Relaxed structures: BaSiO3

In BaSiO3, every Si atom was replaced by Ge or Sn. Each began in the structure of BaSiO3, and the atoms and the lattice relaxed within its symmetry.

BaSiO3 (R-3m), relaxed in HSE06 (our DFT code):
{"group": "R-3m", "cell": {"a": 5.536, "c": 19.929}, "sites": [["Ba", "3a", 0, 0, 0], ["Ba", "6c", 0, 0, 0.2138], ["O", "9e", 0, 0.5, 0], ["O", "18h", 0.051, 0.5255, 0.225], ["Si", "3b", 0, 0, 0.5], ["Si", "6c", 0, 0, 0.3807]]}

BaSiO3 (R-3m), relaxed in PBEsol (our DFT code):
{"group": "R-3m", "cell": {"a": 5.515, "c": 19.945}, "sites": [["Ba", "3a", 0, 0, 0], ["Ba", "6c", 0, 0, 0.2135], ["O", "9e", 0, 0.5, 0], ["O", "18h", 0.0473, 0.5237, 0.225], ["Si", "3b", 0, 0, 0.5], ["Si", "6c", 0, 0, 0.3803]]}

BaSiO3 (R-3m), relaxed in LDA (VASP):
{"group": "R-3m", "cell": {"a": 5.469, "c": 19.806}, "sites": [["Ba", "3a", 0, 0, 0], ["Ba", "6c", 0, 0, 0.2128], ["O", "9e", 0, 0.5, 0], ["O", "18h", 0.0463, 0.5231, 0.2251], ["Si", "3b", 0, 0, 0.5], ["Si", "6c", 0, 0, 0.3797]]}

BaSiO3 (R-3m), relaxed in BLYP (SIESTA):
{"group": "R-3m", "cell": {"a": 5.673, "c": 20.551}, "sites": [["Ba", "3a", 0, 0, 0], ["Ba", "6c", 0, 0, 0.2147], ["O", "9e", 0, 0.5, 0], ["O", "18h", 0.0496, 0.5248, 0.2249], ["Si", "3b", 0, 0, 0.5], ["Si", "6c", 0, 0, 0.3808]]}

BaGeO3 (R-3m), relaxed in HSE06 (our DFT code):
{"group": "R-3m", "cell": {"a": 5.671, "c": 21.003}, "sites": [["Ba", "3a", 0, 0, 0], ["Ba", "6c", 0, 0, 0.2148], ["Ge", "3b", 0, 0, 0.5], ["Ge", "6c", 0, 0, 0.3801], ["O", "9e", 0, 0.5, 0], ["O", "18h", 0.0394, 0.5197, 0.2252]]}

BaGeO3 (R-3m), relaxed in BLYP (SIESTA):
{"group": "R-3m", "cell": {"a": 5.835, "c": 21.901}, "sites": [["Ba", "3a", 0, 0, 0], ["Ba", "6c", 0, 0, 0.2175], ["Ge", "3b", 0, 0, 0.5], ["Ge", "6c", 0, 0, 0.3809], ["O", "9e", 0, 0.5, 0], ["O", "18h", 0.0352, 0.5176, 0.2249]]}

BaSnO3 (R-3m), unstable to distortion according to a learned potential, relaxed in HSE06 (our DFT code):
{"group": "R-3m", "cell": {"a": 5.921, "c": 22.804}, "sites": [["Ba", "3a", 0, 0, 0], ["Ba", "6c", 0, 0, 0.2132], ["O", "9e", 0, 0.5, 0], ["O", "18h", 0.026, 0.513, 0.2251], ["Sn", "3b", 0, 0, 0.5], ["Sn", "6c", 0, 0, 0.3797]]}

BaSnO3 (R-3m), unstable to distortion according to a learned potential, relaxed in PBEsol (our DFT code):
{"group": "R-3m", "cell": {"a": 5.889, "c": 22.851}, "sites": [["Ba", "3a", 0, 0, 0], ["Ba", "6c", 0, 0, 0.2134], ["O", "9e", 0, 0.5, 0], ["O", "18h", 0.0202, 0.5101, 0.225], ["Sn", "3b", 0, 0, 0.5], ["Sn", "6c", 0, 0, 0.3801]]}

BaSnO3 (R-3m), unstable to distortion according to a learned potential, relaxed in r2SCAN (our DFT code):
{"group": "R-3m", "cell": {"a": 5.927, "c": 22.816}, "sites": [["Ba", "3a", 0, 0, 0], ["Ba", "6c", 0, 0, 0.2131], ["O", "9e", 0, 0.5, 0], ["O", "18h", 0.0243, 0.5122, 0.2251], ["Sn", "3b", 0, 0, 0.5], ["Sn", "6c", 0, 0, 0.3797]]}

BaSnO3 (R-3m), unstable to distortion according to a learned potential, relaxed in LDA (VASP):
{"group": "R-3m", "cell": {"a": 5.834, "c": 22.714}, "sites": [["Ba", "3a", 0, 0, 0], ["Ba", "6c", 0, 0, 0.2128], ["O", "9e", 0, 0.5, 0], ["O", "18h", 0.0178, 0.5089, 0.2249], ["Sn", "3b", 0, 0, 0.5], ["Sn", "6c", 0, 0, 0.3802]]}

BaGeO3 (R-3m), held on the lattice of BaSiO3, relaxed in HSE06 (our DFT code):
{"group": "R-3m", "cell": {"a": 5.536, "c": 19.929}, "sites": [["Ba", "3a", 0, 0, 0], ["Ba", "6c", 0, 0, 0.2128], ["Ge", "3b", 0, 0, 0.5], ["Ge", "6c", 0, 0, 0.3785], ["O", "9e", 0, 0.5, 0], ["O", "18h", 0.0316, 0.5158, 0.2255]]}

BaGeO3 (R-3m), held on the lattice of BaSiO3, relaxed in PBEsol (our DFT code):
{"group": "R-3m", "cell": {"a": 5.515, "c": 19.945}, "sites": [["Ba", "3a", 0, 0, 0], ["Ba", "6c", 0, 0, 0.2131], ["Ge", "3b", 0, 0, 0.5], ["Ge", "6c", 0, 0, 0.3787], ["O", "9e", 0, 0.5, 0], ["O", "18h", 0.0267, 0.5134, 0.2254]]}

BaGeO3 (R-3m), held on the lattice of BaSiO3, relaxed in r2SCAN (our DFT code):
{"group": "R-3m", "cell": {"a": 5.552, "c": 19.967}, "sites": [["Ba", "3a", 0, 0, 0], ["Ba", "6c", 0, 0, 0.2128], ["Ge", "3b", 0, 0, 0.5], ["Ge", "6c", 0, 0, 0.3785], ["O", "9e", 0, 0.5, 0], ["O", "18h", 0.0312, 0.5156, 0.2255]]}

BaGeO3 (R-3m), held on the lattice of BaSiO3, relaxed in LDA (VASP):
{"group": "R-3m", "cell": {"a": 5.469, "c": 19.806}, "sites": [["Ba", "3a", 0, 0, 0], ["Ba", "6c", 0, 0, 0.2131], ["Ge", "3b", 0, 0, 0.5], ["Ge", "6c", 0, 0, 0.3786], ["O", "9e", 0, 0.5, 0], ["O", "18h", 0.0226, 0.5113, 0.2255]]}
